Magnetic moments of Gd3Ni6Ga2 (Im-3m)

The starting structure is Materials Project mp-1191116.

Method
VASP relaxed the atoms and the lattice in PBE+U, with PBE PAW potentials (Ni_pv, Ga_d, Gd), a 520 eV cutoff, Gaussian smearing of 0.1 eV, U = 6 eV on Gd f and 4×4×4 k-points along the computed cell's own vectors. The spins are collinear and spin–orbit coupling is left out, so no moment has an orbital part. An atom's moment is the part within a sphere round it, so the atoms' moments needn't add up to the cell's. In a test, a search of spin orders like the one below ended with antiparallel spins for three in four known antiferromagnets, and with parallel ones for seven in eight ferromagnets.

Computing times, on virtual CPUs of a shared Intel Xeon server
Method | k-points | Work | Runs | Total CPU time
PBE+U (VASP) | 4×4×4 | 1 cell of 22 atoms, relaxed | 4 | 25 h
A total includes any relaxation, mostly from another method's geometry, and further runs for band edges, spin states, other properties or references, whose cells and meshes can differ.

The PBE+U formation energy is against the pure elements, each relaxed by the same method, and has no fitted corrections. In a test on known compounds, such values lay typically 0.05 eV per atom from measured enthalpies, and over 0.18 in one case of ten. It doesn't show whether the crystal is stable against other compounds.

Structure
The crystal is cubic, Im-3m (No. 229), with a = 8.954 Å. These and the sites are of the conventional cell, and the computed one has 22 atoms.

Element | Site | Position | Spin moment in PBE+U (μB)
Ni | 24h | 0, 0.3355, 0.3355 | −0.02
Ga | 8c | 1/4, 1/4, 1/4 | 0.03
Gd | 12e | 0, 0, 0.2909 | 6.96

Results
Net spin moment of the 22-atom cell: PBE+U gives 44.38 μB
Formation energy: PBE+U gives −0.497 eV/atom
Volume: PBE+U gives 16.32 Å³ per atom

In PBE+U the state given has parallel spins, and no gap or one of under 0.1 eV. Its spins started with sizes of 1.5 μB on Ni and 7 μB on Gd. The crystal was first relaxed from a start with the spin of Gd opposed to those of the 3d metals, and two other patterns of signs were then tried at that geometry. The first state is the one given. The nearest other had antiparallel spins that cancel, and lay 21 meV per atom of Gd above it. An order that wasn't tried may lie lower. The relaxation kept the symmetry of the atoms and their starting spins. Any distortions of under 0.02 Å were then averaged out.